Crystal record: Co2Cu (P2/m)

The starting structure is that of Co (Fm-3m), with 1/3 of the Co replaced by Cu in one ordered arrangement.

How was it computed?
We optimised the atoms and lattice with plane-wave PBE, keeping the symmetry. For comparison we relaxed it with the machine-learned potential PET-OMat-S.

Computing times, on virtual CPUs of a shared Intel Xeon (Granite Rapids) server
Method | k-points | One run
PBE | 9×16×6 | 54 s on 12 CPUs
PET-OMat-S | n/a | under 1 s on 1 CPU
One run is the wall time to compute the 6-atom cell from scratch, at fixed geometry with those k-points, plus any analysis of its bands, orbitals and charges, which differs between methods.

The density of states is a broadened average over interpolated bands, and can be 20% or more from the value at the Fermi level itself. Bulk Co2Cu was computed with parallel spins. At its relaxed geometry under PBE, the lower of two antiparallel starts ends about 40 meV per magnetic atom higher, and no other order was tried.

Where are the atoms?
data_Co2Cu
_symmetry_space_group_name_H-M 'P2/m'
_symmetry_Int_Tables_number 10
_cell_length_a 4.403
_cell_length_b 2.492
_cell_length_c 6.167
_cell_angle_alpha 90
_cell_angle_beta 91.56
_cell_angle_gamma 90
loop_
_atom_site_label
_atom_site_fract_x
_atom_site_fract_y
_atom_site_fract_z
Co1 0.1584 0 0.1732
Co2 0.5 0 0.5
Co3 0 0.5 0.5
Cu1 0.6628 0.5 0.1661

What does the calculation predict?
Property | PBE | PET-OMat-S
Formation energy (eV/atom) | 0.134 | 0.135
Spin moment per atom (μB) | 1.12 | n/a
Volume per atom (Å³) | 11.27 | 11.20
Bulk modulus (GPa) | n/a | 177
Density of states at E_F (states/eV per atom) | 1.12 | n/a

It has no band gap in PBE, and the states at the Fermi level are mainly Co d.

What is known of its stability?
At 0 K, PET-OMat-S finds no imaginary vibration in a supercell of 48 atoms. In PBE it is unstable against its elements.